Relaxed structures: Zr2TiGeO8

In Zr2TiGeO8, one O atom in 24 (next to 2 Ge and 1 Zr) was replaced by N or F. All runs used one cell of 36 atoms, in which the atoms and the lattice relaxed.

Zr2TiGeO8 (Pmmm), relaxed in PBE (VASP):
{"group": "Pmmm", "cell": {"a": 3.112, "b": 6.656, "c": 6.768}, "sites": [["Ge", "1e", 0, 0.5, 0], ["O", "2m", 0, 0.2096, 0], ["O", "2n", 0, 0.295, 0.5], ["O", "2s", 0.5, 0, 0.3138], ["O", "2t", 0.5, 0.5, 0.1835], ["Ti", "1c", 0, 0, 0.5], ["Zr", "1b", 0.5, 0, 0], ["Zr", "1h", 0.5, 0.5, 0.5]]}

N substituting for O (next to 2 Ge and 1 Zr) in Zr2TiGeO8 (Pmmm), 1 in 24, spin-polarized, relaxed in PBE (VASP):
36
Lattice="0 6.6724 0 0 0 6.8052 9.3315 0 0" pbc="T T T"
Zr 1.555 0 0.017
Zr 4.668 0 0.012
Zr 7.774 0 0.012
O 6.221 1.395 0.016
Ge 6.221 3.336 -0.001
O 6.221 5.277 0.016
O 1.555 3.336 1.249
O 4.654 3.336 1.244
O 7.788 3.336 1.244
O 1.555 0 2.145
O 4.655 0 2.143
O 7.787 0 2.143
Zr 1.555 3.336 3.285
Ti -0.001 0 3.418
Ti 3.111 0 3.418
Ti 6.221 0 3.41
O 0 1.968 3.417
O 3.111 1.968 3.417
O 6.221 1.969 3.387
Zr 4.666 3.336 3.413
Zr 7.776 3.336 3.413
O 0 4.704 3.417
O 3.111 4.704 3.417
O 6.221 4.703 3.387
O 1.555 0 4.678
O 4.676 0 4.675
O 7.766 0 4.675
N 1.555 3.336 5.55
O 4.702 3.336 5.555
O 7.74 3.336 5.555
O 0.002 1.39 6.802
O 3.109 1.39 6.802
Ge 3.13 3.336 6.782
Ge 9.312 3.336 6.782
O 0.002 5.282 6.802
O 3.109 5.282 6.802

F substituting for O (next to 2 Ge and 1 Zr) in Zr2TiGeO8 (Pmmm), 1 in 24, spin-polarized, relaxed in PBE (VASP):
36
Lattice="0 6.6123 0 0 0 6.8204 9.4563 0 0" pbc="T T T"
Ge 6.304 3.306 0.049
Zr 1.576 0 0.109
Ge 3.319 3.306 0.111
Ge 9.289 3.306 0.111
O 1.576 3.306 1.137
O 4.798 3.306 1.315
O 7.81 3.306 1.315
O 1.576 0 2.147
O 4.776 0 2.11
O 7.832 0 2.11
Ti 6.304 0 3.202
Zr 1.576 3.306 3.197
O 0.005 1.966 3.373
O 3.147 1.966 3.373
O 0.005 4.646 3.373
O 3.147 4.646 3.373
Ti 0.018 0 3.505
Ti 3.134 0 3.505
O 6.304 1.952 3.467
Zr 4.731 3.306 3.503
Zr 7.877 3.306 3.503
O 6.304 4.661 3.467
O 1.576 0 4.695
O 4.641 0 4.672
O 7.967 0 4.672
F 1.576 3.306 5.393
O 4.761 3.306 5.615
O 7.848 3.306 5.615
Zr 4.723 0 6.758
Zr 7.885 0 6.758
O 0 1.41 6.819
O 3.152 1.41 6.819
O 6.304 1.38 6.801
O 0 5.203 6.819
O 3.152 5.203 6.819
O 6.304 5.232 6.801
